Relaxed structures from a DFT study of P on Se's site in CdSe (P63mc)

They can include metastable forms and reference structures, such as a clean host or a free molecule. Learned potentials proposed many of the starting structures, and made any amorphous part.

A periodic cell (Cd24PSe23, net moment 1 μB), relaxed in DD-RSH-CAM:
48
Lattice="8.6326 0 -7.0431 -4.3163 7.476 -7.0431 4.3163 7.476 7.0431" pbc="T T T"
Cd 6.314 8.672 -10.524
Cd 2.264 8.724 -10.441
Se 4.31 4.983 -7.905
Se 6.434 8.736 -7.88
Se 2.148 8.737 -7.821
Cd 4.343 2.484 -7.037
Cd 2.162 6.217 -7.01
Cd 6.467 6.235 -7.016
Cd -2.174 6.27 -7.046
Cd 4.308 10.015 -6.97
Cd 8.613 9.98 -7.04
Cd 8.646 2.508 -6.947
Se 4.431 2.497 -4.379
P 8.63 2.545 -4.422
Se -2.168 6.212 -4.4
Se 2.149 6.244 -4.369
Se 6.439 6.288 -4.373
Se -0.132 9.972 -4.358
Se 8.616 9.968 -4.39
Se 6.488 13.748 -4.389
Se 4.257 10.017 -4.332
Cd 2.205 1.285 -3.552
Cd 8.537 4.917 -3.538
Cd -0.008 4.979 -3.519
Cd 4.313 4.997 -3.502
Cd 2.068 8.744 -3.509
Cd 6.437 8.772 -3.491
Cd 8.623 12.449 -3.51
Cd 4.307 12.526 -3.5
Se 2.143 1.269 -0.908
Se -0.029 4.988 -0.88
Se 4.295 4.989 -0.853
Se 8.619 5.006 -0.864
Se 2.132 8.722 -0.862
Se 10.819 8.742 -0.882
Se -0.008 12.472 -0.868
Se 4.305 12.489 -0.858
Se 6.472 8.745 -0.845
Cd 4.268 2.5 0.036
Cd 2.121 6.222 0.015
Cd 6.458 6.237 0
Cd 10.781 6.254 -0.01
Cd 4.293 9.985 -0.016
Se 4.328 9.966 2.63
Se 2.097 6.216 2.663
Se 6.451 6.255 2.651
Cd 4.282 5.013 3.528
Cd 2.16 8.72 3.509
